Computed properties of ZrTiV3Co (R3m)

This crystal was derived from Zr2V3Ir (R-3m) by replacing 50% of the Zr by Ti in an ordered pattern, then replacing Ir by Co.

The DFT code relaxed the cell in r2SCAN, with the DFT code's soft PAW datasets, plane waves to 500 eV, Gaussian smearing of 0.1 eV. A copy was also relaxed with the hybrid HSE06, PBEsol and the machine-learned potential PET-OMat-S.

Computing times, on virtual CPUs of a shared AMD EPYC server
Method | k-points | One run
r2SCAN | 9×9×9 | 87 s on 1 CPU
PBEsol | 9×9×9 | 84 s on 1 CPU
r2SCAN+rVV10 | 9×9×9 | 53 s on 1 CPU
HSE03 | 7×7×7 | 1.7 min on 4 CPUs
HSE06 | 7×7×7 | 1.9 min on 4 CPUs
PET-OMat-S | n/a | under 1 s on 1 CPU
One run is the wall time to compute the 6-atom cell from scratch, at fixed geometry with those k-points, plus any analysis of its bands, orbitals and charges, which differs between methods.

The properties listed below are for a state with no moment on Co. HSE06 tends to make a metal's bands too wide and its moments too large, so a GGA is often nearer to measurement. The density of states is a broadened average over interpolated bands, and can be 20% or more from the value at the Fermi level itself.

The crystal is trigonal (R3m). Its primitive cell in POSCAR format:
ZrTiV3Co
1.0
2.5246 -1.4576 -4.0537
-2.5246 -1.4576 -4.0537
0 2.9152 -4.0537
V Ti Zr Co
3 1 1 1
Direct
0.9999 0.9999 0.5014
0.9999 0.5014 0.9999
0.5014 0.9999 0.9999
0.6249 0.6249 0.6249
0.3734 0.3734 0.3734
0.0005 0.0005 0.0005

Method | Formation energy (eV/atom) | Volume per atom (Å³) | Bulk modulus (GPa) | Density of states at E_F (states/eV per atom)
r2SCAN | −0.113 | 14.92 | n/a | 0.70
HSE06 | −0.033 | 14.73 | n/a | 0.32
PBEsol | −0.160 | 14.55 | n/a | 0.89
PET-OMat-S | −0.142 | 15.09 | 146 | n/a

It has no band gap in r2SCAN. It has none in HSE03 or HSE06 either.

At 0 K, PET-OMat-S finds no imaginary vibration in a supercell of 48 atoms.